Relaxed structures: SiGe

Films of SiGe with (110) faces were cut to different thicknesses. Hydrogen caps every broken bond. The in-plane lattice was held at the bulk's, and all atoms relaxed.

The (110) surface of SiGe (F-43m), 3.9 Å film, hydrogen-capped, relaxed in r2SCAN (VASP):
8
Lattice="5.544 0 0 0 3.9202 0 0 0 17.5058" pbc="T T F"
H 0.506 0 6.552
H 3.61 1.96 6.578
Ge 1.398 0 7.804
Si 2.75 1.96 7.794
Si 5.522 0 9.711
Ge 4.17 1.96 9.702
H 0.838 0 10.928
H 3.278 1.96 10.953

The (110) surface of SiGe (F-43m), 7.8 Å film, hydrogen-capped, relaxed in r2SCAN (VASP):
12
Lattice="5.544 0 0 0 3.9202 0 0 0 21.4225" pbc="T T F"
H 0.506 0 6.55
H 3.614 1.96 6.578
Ge 1.399 0 7.804
Si 2.754 1.96 7.797
Si 5.538 0 9.736
Ge 4.155 1.96 9.734
Ge 1.383 0 11.689
Si 2.766 1.96 11.686
Si 5.526 0 13.625
Ge 4.171 1.96 13.618
H 0.842 0 14.844
H 3.278 1.96 14.872

The (110) surface of SiGe (F-43m), 11.7 Å film, hydrogen-capped, relaxed in r2SCAN (VASP):
16
Lattice="5.544 0 0 0 3.9202 0 0 0 25.3391" pbc="T T F"
H 0.507 0 6.548
H 3.615 1.96 6.578
Ge 1.399 0 7.803
Si 2.755 1.96 7.796
Si 5.539 0 9.735
Ge 4.156 1.96 9.734
Ge 1.383 0 11.691
Si 2.77 1.96 11.69
Si 5.542 0 13.649
Ge 4.155 1.96 13.648
Ge 1.384 0 15.605
Si 2.767 1.96 15.604
Si 5.527 0 17.543
Ge 4.171 1.96 17.536
H 0.843 0 18.762
H 3.279 1.96 18.791

The (110) surface of SiGe (F-43m), 11.7 Å film, hydrogen-capped, relaxed in PBEsol (GPAW):
16
Lattice="5.5566 0 0 0 3.9291 0 0 0 25.3391" pbc="T T F"
H 0.491 0 6.519
H 3.636 1.965 6.555
Ge 1.402 0 7.792
Si 2.763 1.965 7.786
Si 5.553 0 9.73
Ge 4.166 1.965 9.729
Ge 1.387 0 11.69
Si 2.776 1.965 11.688
Ge 4.166 1.965 13.65
Si 5.554 0 13.651
Ge 1.388 0 15.61
Si 2.774 1.965 15.609
Ge 4.18 1.965 17.548
Si 5.541 0 17.553
H 0.858 0 18.784
H 3.269 1.965 18.821

The (110) surface of SiGe (F-43m), 15.7 Å film, hydrogen-capped, relaxed in r2SCAN (VASP):
20
Lattice="5.544 0 0 0 3.9202 0 0 0 29.2558" pbc="T T F"
H 0.507 0 6.542
H 3.615 1.96 6.572
Ge 1.4 0 7.796
Si 2.755 1.96 7.791
Si 5.539 0 9.73
Ge 4.156 1.96 9.729
Ge 1.384 0 11.686
Si 2.77 1.96 11.686
Si 5.543 0 13.648
Ge 4.156 1.96 13.646
Ge 1.384 0 15.61
Si 2.771 1.96 15.608
Si 5.542 0 17.57
Ge 4.156 1.96 17.57
Ge 1.384 0 19.527
Si 2.767 1.96 19.526
Si 5.527 0 21.465
Ge 4.172 1.96 21.459
H 0.843 0 22.683
H 3.279 1.96 22.714
